Relaxed structures: In3Ga2P3As2

In In3Ga2P3As2, every Ga atom was replaced by B or Al. Each began in the structure of In3Ga2P3As2, and the atoms and the lattice relaxed within its symmetry.

In3Ga2P3As2 (Imm2), relaxed in r2SCAN (our DFT code):
{"group": "Imm2", "cell": {"a": 4.098, "b": 4.098, "c": 29.17}, "sites": [["As", "2a", 0, 0, 0.3457], ["As", "2a", 0, 0, 0.7513], ["Ga", "2b", 0, 0.5, 0.6001], ["Ga", "2b", 0, 0.5, 0.7985], ["In", "2b", 0, 0.5, 0.0044], ["In", "2b", 0, 0.5, 0.1959], ["In", "2b", 0, 0.5, 0.4011], ["P", "2a", 0, 0, 0.144], ["P", "2a", 0, 0, 0.5563], ["P", "2a", 0, 0, 0.9527]]}

In3Ga2P3As2 (Imm2), relaxed in BEEF-vdW (VASP):
{"group": "Imm2", "cell": {"a": 4.163, "b": 4.164, "c": 29.593}, "sites": [["As", "2b", 0, 0.5, 0.3462], ["As", "2b", 0, 0.5, 0.7509], ["Ga", "2a", 0, 0, 0.5998], ["Ga", "2a", 0, 0, 0.7986], ["In", "2a", 0, 0, 0.0045], ["In", "2a", 0, 0, 0.1953], ["In", "2a", 0, 0, 0.4018], ["P", "2b", 0, 0.5, 0.1436], ["P", "2b", 0, 0.5, 0.5561], ["P", "2b", 0, 0.5, 0.9532]]}

In3Ga2P3As2 (Imm2), relaxed in r2SCAN+rVV10 (our DFT code):
{"group": "Imm2", "cell": {"a": 4.083, "b": 4.083, "c": 29.067}, "sites": [["As", "2b", 0, 0.5, 0.3456], ["As", "2b", 0, 0.5, 0.7513], ["Ga", "2a", 0, 0, 0.6001], ["Ga", "2a", 0, 0, 0.7985], ["In", "2a", 0, 0, 0.0044], ["In", "2a", 0, 0, 0.1959], ["In", "2a", 0, 0, 0.4011], ["P", "2b", 0, 0.5, 0.1439], ["P", "2b", 0, 0.5, 0.5564], ["P", "2b", 0, 0.5, 0.9527]]}

In3Ga2P3As2 (Imm2), relaxed in r2SCANh (our DFT code):
{"group": "Imm2", "cell": {"a": 4.085, "b": 4.086, "c": 29.144}, "sites": [["As", "2a", 0, 0, 0.3457], ["As", "2a", 0, 0, 0.7513], ["Ga", "2b", 0, 0.5, 0.6001], ["Ga", "2b", 0, 0.5, 0.7985], ["In", "2b", 0, 0.5, 0.0043], ["In", "2b", 0, 0.5, 0.1959], ["In", "2b", 0, 0.5, 0.4011], ["P", "2a", 0, 0, 0.144], ["P", "2a", 0, 0, 0.5562], ["P", "2a", 0, 0, 0.9527]]}

In3Ga2P3As2 (Imm2), relaxed in PBEsol+D3(BJ) (SIESTA):
{"group": "Imm2", "cell": {"a": 4.077, "b": 4.078, "c": 28.962}, "sites": [["As", "2a", 0, 0, 0.346], ["As", "2a", 0, 0, 0.751], ["Ga", "2b", 0, 0.5, 0.6], ["Ga", "2b", 0, 0.5, 0.7985], ["In", "2b", 0, 0.5, 0.0045], ["In", "2b", 0, 0.5, 0.1955], ["In", "2b", 0, 0.5, 0.4015], ["P", "2a", 0, 0, 0.1438], ["P", "2a", 0, 0, 0.5562], ["P", "2a", 0, 0, 0.953]]}

In3B2P3As2 (Imm2), relaxed in PBEsol (our DFT code):
{"group": "Imm2", "cell": {"a": 3.738, "b": 3.745, "c": 28.607}, "sites": [["As", "2b", 0, 0.5, 0.1656], ["As", "2b", 0, 0.5, 0.7428], ["B", "2a", 0, 0, 0.2041], ["B", "2a", 0, 0, 0.3973], ["In", "2a", 0, 0, 0.6037], ["In", "2a", 0, 0, 0.8042], ["In", "2a", 0, 0, 0.9904], ["P", "2b", 0, 0.5, 0.362], ["P", "2b", 0, 0.5, 0.5473], ["P", "2b", 0, 0.5, 0.9326]]}

In3B2P3As2 (Imm2), relaxed in BEEF-vdW (VASP):
{"group": "Imm2", "cell": {"a": 3.801, "b": 3.803, "c": 29.125}, "sites": [["As", "2b", 0, 0.5, 0.1653], ["As", "2b", 0, 0.5, 0.7429], ["B", "2a", 0, 0, 0.204], ["B", "2a", 0, 0, 0.3975], ["In", "2a", 0, 0, 0.6034], ["In", "2a", 0, 0, 0.8044], ["In", "2a", 0, 0, 0.9906], ["P", "2b", 0, 0.5, 0.3619], ["P", "2b", 0, 0.5, 0.547], ["P", "2b", 0, 0.5, 0.933]]}

In3B2P3As2 (Imm2), relaxed in r2SCAN+rVV10 (our DFT code):
{"group": "Imm2", "cell": {"a": 3.751, "b": 3.753, "c": 28.695}, "sites": [["As", "2b", 0, 0.5, 0.3349], ["As", "2b", 0, 0.5, 0.7572], ["B", "2a", 0, 0, 0.6026], ["B", "2a", 0, 0, 0.7961], ["In", "2a", 0, 0, 0.009], ["In", "2a", 0, 0, 0.1961], ["In", "2a", 0, 0, 0.3962], ["P", "2b", 0, 0.5, 0.1387], ["P", "2b", 0, 0.5, 0.5667], ["P", "2b", 0, 0.5, 0.9525]]}

In3B2P3As2 (Imm2), relaxed in r2SCANh (our DFT code):
{"group": "Imm2", "cell": {"a": 3.754, "b": 3.756, "c": 28.718}, "sites": [["As", "2b", 0, 0.5, 0.335], ["As", "2b", 0, 0.5, 0.7572], ["B", "2a", 0, 0, 0.6026], ["B", "2a", 0, 0, 0.7961], ["In", "2a", 0, 0, 0.0089], ["In", "2a", 0, 0, 0.1962], ["In", "2a", 0, 0, 0.3962], ["P", "2b", 0, 0.5, 0.1388], ["P", "2b", 0, 0.5, 0.5665], ["P", "2b", 0, 0.5, 0.9525]]}

In3B2P3As2 (Imm2), relaxed in PBEsol+D3(BJ) (SIESTA):
{"group": "Imm2", "cell": {"a": 3.733, "b": 3.739, "c": 28.562}, "sites": [["As", "2b", 0, 0.5, 0.1654], ["As", "2b", 0, 0.5, 0.743], ["B", "2a", 0, 0, 0.2041], ["B", "2a", 0, 0, 0.3974], ["In", "2a", 0, 0, 0.6035], ["In", "2a", 0, 0, 0.8045], ["In", "2a", 0, 0, 0.9903], ["P", "2b", 0, 0.5, 0.3621], ["P", "2b", 0, 0.5, 0.5471], ["P", "2b", 0, 0.5, 0.9326]]}

In3Al2P3As2 (Imm2), relaxed in r2SCAN (our DFT code):
{"group": "Imm2", "cell": {"a": 4.106, "b": 4.106, "c": 29.065}, "sites": [["Al", "2b", 0, 0.5, 0.2016], ["Al", "2b", 0, 0.5, 0.3998], ["As", "2a", 0, 0, 0.1546], ["As", "2a", 0, 0, 0.7485], ["In", "2b", 0, 0.5, 0.5989], ["In", "2b", 0, 0.5, 0.8042], ["In", "2b", 0, 0.5, 0.9955], ["P", "2a", 0, 0, 0.3564], ["P", "2a", 0, 0, 0.5472], ["P", "2a", 0, 0, 0.9432]]}

In3Al2P3As2 (Imm2), relaxed in PBEsol (our DFT code):
{"group": "Imm2", "cell": {"a": 4.097, "b": 4.097, "c": 28.915}, "sites": [["Al", "2b", 0, 0.5, 0.2016], ["Al", "2b", 0, 0.5, 0.3999], ["As", "2a", 0, 0, 0.1543], ["As", "2a", 0, 0, 0.7488], ["In", "2b", 0, 0.5, 0.5986], ["In", "2b", 0, 0.5, 0.8045], ["In", "2b", 0, 0.5, 0.9954], ["P", "2a", 0, 0, 0.3565], ["P", "2a", 0, 0, 0.547], ["P", "2a", 0, 0, 0.9433]]}

In3Al2P3As2 (Imm2), relaxed in r2SCAN+rVV10 (our DFT code):
{"group": "Imm2", "cell": {"a": 4.093, "b": 4.094, "c": 28.967}, "sites": [["Al", "2a", 0, 0, 0.2016], ["Al", "2a", 0, 0, 0.3998], ["As", "2b", 0, 0.5, 0.1546], ["As", "2b", 0, 0.5, 0.7485], ["In", "2a", 0, 0, 0.5989], ["In", "2a", 0, 0, 0.8042], ["In", "2a", 0, 0, 0.9955], ["P", "2b", 0, 0.5, 0.3564], ["P", "2b", 0, 0.5, 0.5472], ["P", "2b", 0, 0.5, 0.9432]]}

In3Al2P3As2 (Imm2), relaxed in r2SCANh (our DFT code):
{"group": "Imm2", "cell": {"a": 4.095, "b": 4.095, "c": 29.031}, "sites": [["Al", "2b", 0, 0.5, 0.2015], ["Al", "2b", 0, 0.5, 0.3999], ["As", "2a", 0, 0, 0.1545], ["As", "2a", 0, 0, 0.7486], ["In", "2b", 0, 0.5, 0.5989], ["In", "2b", 0, 0.5, 0.8042], ["In", "2b", 0, 0.5, 0.9955], ["P", "2a", 0, 0, 0.3563], ["P", "2a", 0, 0, 0.5472], ["P", "2a", 0, 0, 0.9433]]}

In3Al2P3As2 (Imm2), relaxed in PBEsol+D3(BJ) (SIESTA):
{"group": "Imm2", "cell": {"a": 4.085, "b": 4.085, "c": 28.834}, "sites": [["Al", "2b", 0, 0.5, 0.2016], ["Al", "2b", 0, 0.5, 0.4], ["As", "2a", 0, 0, 0.1543], ["As", "2a", 0, 0, 0.7489], ["In", "2b", 0, 0.5, 0.5986], ["In", "2b", 0, 0.5, 0.8046], ["In", "2b", 0, 0.5, 0.9952], ["P", "2a", 0, 0, 0.3567], ["P", "2a", 0, 0, 0.5469], ["P", "2a", 0, 0, 0.9432]]}

In3Al2P3As2 (Imm2), held on the lattice of In3Ga2P3As2, relaxed in r2SCAN (our DFT code):
{"group": "Imm2", "cell": {"a": 4.098, "b": 4.098, "c": 29.17}, "sites": [["Al", "2a", 0, 0, 0.6002], ["Al", "2a", 0, 0, 0.7984], ["As", "2b", 0, 0.5, 0.3454], ["As", "2b", 0, 0.5, 0.7515], ["In", "2a", 0, 0, 0.0045], ["In", "2a", 0, 0, 0.1958], ["In", "2a", 0, 0, 0.4011], ["P", "2b", 0, 0.5, 0.1436], ["P", "2b", 0, 0.5, 0.5568], ["P", "2b", 0, 0.5, 0.9528]]}

In3Al2P3As2 (Imm2), held on the lattice of In3Ga2P3As2, relaxed in PBEsol (our DFT code):
{"group": "Imm2", "cell": {"a": 4.086, "b": 4.087, "c": 29.025}, "sites": [["Al", "2a", 0, 0, 0.6001], ["Al", "2a", 0, 0, 0.7984], ["As", "2b", 0, 0.5, 0.3457], ["As", "2b", 0, 0.5, 0.7512], ["In", "2a", 0, 0, 0.0045], ["In", "2a", 0, 0, 0.1956], ["In", "2a", 0, 0, 0.4014], ["P", "2b", 0, 0.5, 0.1435], ["P", "2b", 0, 0.5, 0.5566], ["P", "2b", 0, 0.5, 0.9529]]}

In3Al2P3As2 (Imm2), held on the lattice of In3Ga2P3As2, relaxed in r2SCAN+rVV10 (our DFT code):
{"group": "Imm2", "cell": {"a": 4.083, "b": 4.083, "c": 29.068}, "sites": [["Al", "2b", 0, 0.5, 0.6002], ["Al", "2b", 0, 0.5, 0.7984], ["As", "2a", 0, 0, 0.3454], ["As", "2a", 0, 0, 0.7515], ["In", "2b", 0, 0.5, 0.0045], ["In", "2b", 0, 0.5, 0.1958], ["In", "2b", 0, 0.5, 0.4011], ["P", "2a", 0, 0, 0.1436], ["P", "2a", 0, 0, 0.5567], ["P", "2a", 0, 0, 0.9528]]}

In3Al2P3As2 (Imm2), held on the lattice of In3Ga2P3As2, relaxed in r2SCANh (our DFT code):
{"group": "Imm2", "cell": {"a": 4.086, "b": 4.086, "c": 29.143}, "sites": [["Al", "2a", 0, 0, 0.6001], ["Al", "2a", 0, 0, 0.7985], ["As", "2b", 0, 0.5, 0.3455], ["As", "2b", 0, 0.5, 0.7514], ["In", "2a", 0, 0, 0.0044], ["In", "2a", 0, 0, 0.1959], ["In", "2a", 0, 0, 0.4011], ["P", "2b", 0, 0.5, 0.1437], ["P", "2b", 0, 0.5, 0.5566], ["P", "2b", 0, 0.5, 0.9527]]}

In3Al2P3As2 (Imm2), held on the lattice of In3Ga2P3As2, relaxed in PBEsol+D3(BJ) (SIESTA):
{"group": "Imm2", "cell": {"a": 4.077, "b": 4.078, "c": 28.962}, "sites": [["Al", "2a", 0, 0, 0.6], ["Al", "2a", 0, 0, 0.7984], ["As", "2b", 0, 0.5, 0.3457], ["As", "2b", 0, 0.5, 0.7511], ["In", "2a", 0, 0, 0.0047], ["In", "2a", 0, 0, 0.1954], ["In", "2a", 0, 0, 0.4014], ["P", "2b", 0, 0.5, 0.1434], ["P", "2b", 0, 0.5, 0.5568], ["P", "2b", 0, 0.5, 0.9531]]}
